Relaxed structures: CuS

Hydrostatic pressure was applied to CuS. The atoms and the lattice relaxed at each pressure.

CuS (P42/mmc), unstable to distortion according to a learned potential, relaxed in PBE (VASP):
{"group": "P4_2/mmc", "cell": {"a": 3.498, "c": 6.003}, "sites": [["Cu", "2c", 0, 0.5, 0], ["S", "2f", 0.5, 0.5, 0.25]]}

CuS (P42/mmc), at 5 GPa, relaxed in PBE (VASP):
{"group": "P4_2/mmc", "cell": {"a": 3.394, "c": 5.994}, "sites": [["Cu", "2c", 0, 0.5, 0], ["S", "2f", 0.5, 0.5, 0.25]]}

CuS (P42/mmc), at 10 GPa, relaxed in PBE (VASP):
{"group": "P4_2/mmc", "cell": {"a": 3.309, "c": 5.998}, "sites": [["Cu", "2c", 0, 0.5, 0], ["S", "2f", 0.5, 0.5, 0.25]]}

CuS (P42/mmc), at 20 GPa, relaxed in PBE (VASP):
{"group": "P4_2/mmc", "cell": {"a": 3.173, "c": 6.018}, "sites": [["Cu", "2c", 0, 0.5, 0], ["S", "2f", 0.5, 0.5, 0.25]]}
